Relaxed structures: GaSb

In GaSb, one Ga atom in 16 was replaced by Si, Sn or Pb. All runs used one cell of 32 atoms, in which the atoms and the lattice relaxed.

Si substituting for Ga in GaSb (F-43m), 1 in 16, relaxed in PBEsol (VASP):
{"group": "I-43m", "cell": {"a": 12.258}, "sites": [["Ga", "6b", 0, 0, 0.5], ["Ga", "24g", 0.0023, 0.2497, 0.2497], ["Sb", "8c", 0.1238, 0.1238, 0.8762], ["Sb", "24g", 0.1242, 0.3742, 0.6258], ["Si", "2a", 0, 0, 0]]}

Sn substituting for Ga in GaSb (F-43m), 1 in 16, relaxed in PBEsol (VASP):
{"group": "I-43m", "cell": {"a": 12.325}, "sites": [["Ga", "6b", 0, 0, 0.5], ["Ga", "24g", 0.0021, 0.2523, 0.2523], ["Sb", "8c", 0.1324, 0.1324, 0.8676], ["Sb", "24g", 0.1244, 0.1244, 0.3754], ["Sn", "2a", 0, 0, 0]]}

Pb substituting for Ga in GaSb (F-43m), 1 in 16, relaxed in PBEsol (VASP):
{"group": "I-43m", "cell": {"a": 12.341}, "sites": [["Ga", "6b", 0, 0, 0.5], ["Ga", "24g", 0.0018, 0.253, 0.253], ["Pb", "2a", 0, 0, 0], ["Sb", "8c", 0.1353, 0.1353, 0.8647], ["Sb", "24g", 0.1239, 0.1239, 0.3753]]}
